Computed properties of Sr2CaHg3 (P-3m1)

This crystal was derived from SrHg (Pm-3m) by replacing 33.3% of the Sr by Ca in an ordered pattern.

PBEsol: plane-wave DFT (VASP), gave the structure
MACE-MPA-0: machine-learned potential, relaxed for itself

Computing times, on virtual CPUs of a shared server
Method | k-points | One run
PBEsol (VASP) | 8×8×6 | 3 min on 1 CPU
r2SCAN (VASP) | 8×8×6 | 7.2 min on 2 CPUs
MACE-MPA-0 | n/a | under 1 s on 1 CPU
One run is the wall time to compute the 6-atom cell from scratch, at fixed geometry with those k-points, plus any analysis of its bands, orbitals and charges, which differs between methods.

The plasma energy is the unscreened one, from the bands' slopes on the Fermi surface, which was sampled on a fine grid of its own, and not on the k-mesh. It is not the plasmon's energy, which is shifted by transitions between bands. Among metals that have been measured, Drude fits to optical data mostly come within 10% of such values for simple and noble metals. They are up to about 40% lower for transition metals and their compounds, and lower still for strongly correlated ones. The mean over directions is a root mean square. Spin-orbit coupling can matter with Hg: in tests on metals with 5d elements, it lowered the plasma energy by 5% typically and 17% at most. The product ρλ of resistivity and mean free path follows from the Fermi surface alone, which was sampled on a fine grid of its own, and not on the k-mesh. It assumes one mean free path λ for all electrons, and gives neither ρ nor λ by itself. The smaller it is, the less resistivity a thin film's or wire's surfaces add. As a guide to real films it is rough: among metals that have been measured, fits to resistivity against thickness match it for some, and are larger for most, at times tenfold. The mean over directions is a harmonic one. Spin-orbit coupling can matter with Hg: in tests on W and Pt, it raised ρλ by 10 to 25%.

Formation energy (eV/atom): PBEsol gives −0.587, MACE-MPA-0 gives −0.530
Volume per atom (Å³): PBEsol gives 28.77, MACE-MPA-0 gives 31.17
Drude plasma energy (mean over directions), in eV: PBEsol gives 4.86
Resistivity times mean free path, ρλ (mean over directions), in 10⁻¹⁶ Ω m²: PBEsol gives 14.3

It has no band gap in PBEsol. Local-orbital PBEsol in the program SIESTA disagrees on the volume per atom, giving 26.52 Å³.

At 0 K, MACE-MPA-0 finds no imaginary vibration in a supercell of 48 atoms. Its PBEsol energy of mixing from SrHg and CaHg in the Pm-3m structure is +12 meV/atom.

data_Sr2CaHg3
_symmetry_space_group_name_H-M 'P-3m1'
_symmetry_Int_Tables_number 164
_cell_length_a 5.461
_cell_length_b 5.461
_cell_length_c 6.683
_cell_angle_alpha 90
_cell_angle_beta 90
_cell_angle_gamma 120
loop_
_atom_site_label
_atom_site_fract_x
_atom_site_fract_y
_atom_site_fract_z
Ca1 0 0 0.5
Sr1 0.3333 0.6667 0.1698
Hg1 0.6667 0.3333 0.3399
Hg2 0 0 0